Relaxed structures: CrReS4

In CrReS4, every Cr atom was replaced by Fe, Ni or Zn. Each began in the structure of CrReS4, and the atoms and the lattice relaxed within its symmetry.

ZnReS4 (P2/m), held on the lattice of CrReS4, relaxed in PBEsol (VASP):
{"group": "P2/m", "cell": {"a": 4.96, "b": 3.088, "c": 5.717, "beta": 90.19}, "sites": [["Re", "1h", 0.5, 0.5, 0.5], ["S", "2m", 0.177, 0, 0.6181], ["S", "2n", 0.3397, 0.5, 0.1214], ["Zn", "1a", 0, 0, 0]]}
